Relaxed structures: Co3Sn2Se2

One point defect at a time was put into Co3Sn2Se2: Co vacancy; Se vacancy; Co-on-Se antisite. The perfect cell has 28 atoms. Its lattice was held, and the atoms relaxed.

Co3Sn2Se2 (R-3m), spin-polarized, relaxed in r2SCAN:
{"group": "R-3m", "cell": {"a": 5.472, "c": 14.006}, "sites": [["Co", "9d", 0, 0.5, 0.5], ["Se", "6c", 0, 0, 0.2881], ["Sn", "3a", 0, 0, 0], ["Sn", "3b", 0, 0, 0.5]]}

A neutral Co vacancy in Co3Sn2Se2 (R-3m), 28-atom cell, spin-polarized, relaxed in r2SCAN:
{"group": "C2/m", "cell": {"a": 11.274, "b": 10.944, "c": 7.856, "beta": 92.37}, "sites": [["Co", "2b", 0, 0.5, 0], ["Co", "4f", 0.25, 0.25, 0.5], ["Co", "8j", 0.1191, 0.1278, 0.2499], ["Co", "8j", 0.1273, 0.3771, 0.2505], ["Se", "4i", 0.0379, 0.5, 0.7122], ["Se", "4i", 0.0446, 0, 0.7407], ["Se", "8j", 0.2133, 0.2537, 0.7865], ["Sn", "4g", 0, 0.252, 0], ["Sn", "4h", 0, 0.2461, 0.5], ["Sn", "4i", 0.2334, 0, 0.5069], ["Sn", "4i", 0.2458, 0, 0.0002]]}

A neutral Co vacancy in Co3Sn2Se2 (R-3m), 28-atom cell, spin-polarized, relaxed in PBEsol:
{"group": "C2/m", "cell": {"a": 10.961, "b": 10.692, "c": 7.656, "beta": 91.98}, "sites": [["Co", "2b", 0, 0.5, 0], ["Co", "4f", 0.25, 0.25, 0.5], ["Co", "8j", 0.1197, 0.1284, 0.247], ["Co", "8j", 0.1279, 0.3771, 0.2501], ["Se", "4i", 0.0369, 0.5, 0.7115], ["Se", "4i", 0.0441, 0, 0.747], ["Se", "8j", 0.2142, 0.2531, 0.7861], ["Sn", "4g", 0, 0.2513, 0], ["Sn", "4h", 0, 0.2452, 0.5], ["Sn", "4i", 0.2337, 0, 0.5077], ["Sn", "4i", 0.2454, 0, 0.0021]]}

A neutral Se vacancy in Co3Sn2Se2 (R-3m), 28-atom cell, spin-polarized, relaxed in r2SCAN:
{"group": "R3m", "cell": {"a": 10.944, "c": 14.006}, "sites": [["Co", "9b", 0.0745, 0.149, 0.1689], ["Co", "9b", 0.1696, 0.0848, 0.8307], ["Co", "18c", 0.0846, 0.4169, 0.1651], ["Se", "3a", 0, 0, 0.7121], ["Se", "9b", 0.0028, 0.5014, 0.2866], ["Se", "9b", 0.0058, 0.5029, 0.7127], ["Sn", "3a", 0, 0, 0.5101], ["Sn", "3a", 0, 0, 0.9951], ["Sn", "9b", 0.0214, 0.5107, 0.9993], ["Sn", "9b", 0.1679, 0.3358, 0.8369]]}

A neutral Se vacancy in Co3Sn2Se2 (R-3m), 28-atom cell, spin-polarized, relaxed in PBEsol:
{"group": "R3m", "cell": {"a": 10.692, "c": 13.585}, "sites": [["Co", "9b", 0.0774, 0.1548, 0.1687], ["Co", "9b", 0.168, 0.084, 0.8327], ["Co", "18c", 0, 0.2495, 0.4979], ["Se", "3a", 0, 0, 0.7123], ["Se", "9b", 0.0029, 0.5014, 0.2865], ["Se", "9b", 0.0087, 0.5043, 0.7151], ["Sn", "3a", 0, 0, 0.5014], ["Sn", "3a", 0, 0, 0.9965], ["Sn", "9b", 0.0165, 0.5082, 0.9979], ["Sn", "9b", 0.1686, 0.3372, 0.8376]]}

A neutral Co-on-Se antisite in Co3Sn2Se2 (R-3m), 28-atom cell, spin-polarized, relaxed in r2SCAN:
{"group": "R3m", "cell": {"a": 10.944, "c": 14.006}, "sites": [["Co", "3a", 0, 0, 0.2995], ["Co", "9b", 0.0804, 0.1607, 0.1713], ["Co", "9b", 0.1652, 0.0826, 0.8285], ["Co", "18c", 0.0006, 0.254, 0.4989], ["Se", "3a", 0, 0, 0.7082], ["Se", "9b", 0.0025, 0.5013, 0.713], ["Se", "9b", 0.1679, 0.3359, 0.6188], ["Sn", "3a", 0, 0, 0.4977], ["Sn", "3a", 0, 0, 0.9967], ["Sn", "9b", 0.0073, 0.5037, 0.0007], ["Sn", "9b", 0.1674, 0.3348, 0.8359]]}

A neutral Co-on-Se antisite in Co3Sn2Se2 (R-3m), 28-atom cell, spin-polarized, relaxed in PBEsol:
{"group": "R3m", "cell": {"a": 10.692, "c": 13.585}, "sites": [["Co", "3a", 0, 0, 0.3078], ["Co", "9b", 0.0778, 0.1555, 0.167], ["Co", "9b", 0.1687, 0.0843, 0.8318], ["Co", "18c", 0.0834, 0.4152, 0.1653], ["Se", "3a", 0, 0, 0.7122], ["Se", "9b", 0.0031, 0.5016, 0.2855], ["Se", "9b", 0.0081, 0.504, 0.7133], ["Sn", "3a", 0, 0, 0.5016], ["Sn", "3a", 0, 0, 0.9967], ["Sn", "9b", 0.0239, 0.5119, 0.9974], ["Sn", "9b", 0.1678, 0.3357, 0.835]]}
